Relaxed structures: Al3NPAs

Films of Al3NPAs with (010) faces were cut to different thicknesses. Each has the bulk's composition, and bare surfaces. Indices refer to the conventional cell of the ordered crystal (Imm2). On the tetragonal axes of the simpler crystal in which P and As aren't told apart, (010) is of the type {100}. The in-plane lattice was held at the bulk's, and all atoms relaxed.

The (010) surface of Al3NPAs (Imm2), 3.7 Å film, relaxed in r2SCAN (VASP):
12
Lattice="15.1454 0 0 0 3.6759 0 0 0 14.8467" pbc="T T F"
As 0.995 0 4.982
Al 2.321 1.838 5.627
N 4.059 1.838 6.115
Al 4.721 0 6.238
P 6.987 0 6.521
Al 14.994 0 7.076
Al 7.421 1.838 7.77
P 14.56 1.838 8.325
Al 12.293 1.838 8.609
N 11.632 0 8.732
Al 9.894 0 9.219
As 8.568 1.838 9.865

The (010) surface of Al3NPAs (Imm2), 3.7 Å film, relaxed in PBEsol (VASP):
12
Lattice="15.0163 0 0 0 3.6881 0 0 0 14.8467" pbc="T T F"
As 0.928 0 5.225
Al 2.26 1.844 5.894
P 6.987 0 6.171
Al 4.693 0 6.306
N 4.026 1.844 6.3
Al 14.893 0 7.384
Al 7.385 1.844 7.463
N 11.534 0 8.547
Al 12.201 1.844 8.541
P 14.496 1.844 8.676
Al 9.768 0 8.953
As 8.436 1.844 9.622

The (010) surface of Al3NPAs (Imm2), 5.5 Å film, relaxed in r2SCAN (VASP):
18
Lattice="15.1454 0 0 0 3.6759 0 0 0 16.6935" pbc="T T F"
As 1.496 0 6.131
P 5.941 0 6.217
Al 7.161 1.838 6.741
N 11.614 0 6.778
Al 12.215 1.838 6.796
Al 2.74 1.838 6.887
Al 0.303 0 8.347
Al 4.822 0 8.347
Al 10.572 0 8.347
N 3.925 1.838 8.347
As 8.989 1.838 8.347
P 14.002 1.838 8.347
Al 2.74 1.838 9.806
N 11.614 0 9.915
Al 12.215 1.838 9.897
Al 7.161 1.838 9.952
P 5.941 0 10.476
As 1.496 0 10.563

The (010) surface of Al3NPAs (Imm2), 5.5 Å film, relaxed in PBEsol (VASP):
18
Lattice="15.0163 0 0 0 3.6881 0 0 0 16.6935" pbc="T T F"
As 1.467 0 6.095
P 5.845 0 6.186
N 11.533 0 6.754
Al 7.059 1.844 6.771
Al 12.099 1.844 6.791
Al 2.745 1.844 6.875
Al 0.341 0 8.347
Al 4.805 0 8.347
Al 10.517 0 8.347
N 3.909 1.844 8.347
As 8.923 1.844 8.347
P 13.895 1.844 8.347
Al 2.745 1.844 9.818
N 11.533 0 9.939
Al 7.059 1.844 9.922
Al 12.099 1.844 9.903
P 5.845 0 10.508
As 1.467 0 10.598

The (010) surface of Al3NPAs (Imm2), 7.4 Å film, relaxed in r2SCAN (VASP):
24
Lattice="15.1454 0 0 0 3.6759 0 0 0 18.5402" pbc="T T F"
As 1.728 0 6.159
P 5.828 0 6.375
N 11.531 0 6.678
Al 12.064 1.838 6.668
Al 7.051 1.838 6.902
Al 2.788 1.838 7.195
Al 0.168 0 8.031
P 13.891 1.838 8.108
Al 10.502 0 8.229
As 8.961 1.838 8.321
Al 4.855 0 8.532
N 3.932 1.838 8.666
N 11.505 0 9.874
Al 12.428 1.838 10.008
As 1.389 0 10.219
Al 2.93 1.838 10.311
P 6.318 0 10.432
Al 7.74 1.838 10.51
Al 10.361 0 11.345
Al 14.624 0 11.639
Al 4.491 0 11.873
N 3.959 1.838 11.862
P 13.4 1.838 12.165
As 9.301 1.838 12.381

The (010) surface of Al3NPAs (Imm2), 7.4 Å film, relaxed in PBEsol (VASP):
24
Lattice="15.0163 0 0 0 3.6881 0 0 0 18.5402" pbc="T T F"
As 1.744 0 6.112
P 5.731 0 6.36
N 11.427 0 6.643
Al 11.939 1.844 6.644
Al 6.955 1.844 6.929
Al 2.786 1.844 7.195
Al 0.184 0 7.991
P 13.777 1.844 8.085
Al 10.425 0 8.22
As 8.884 1.844 8.345
Al 4.814 0 8.552
N 3.922 1.844 8.681
N 11.43 0 9.859
Al 12.322 1.844 9.988
As 1.376 0 10.195
Al 2.917 1.844 10.32
P 6.269 0 10.455
Al 7.692 1.844 10.549
Al 10.295 0 11.346
Al 14.463 0 11.611
Al 4.431 0 11.896
N 3.919 1.844 11.897
P 13.239 1.844 12.18
As 9.252 1.844 12.428
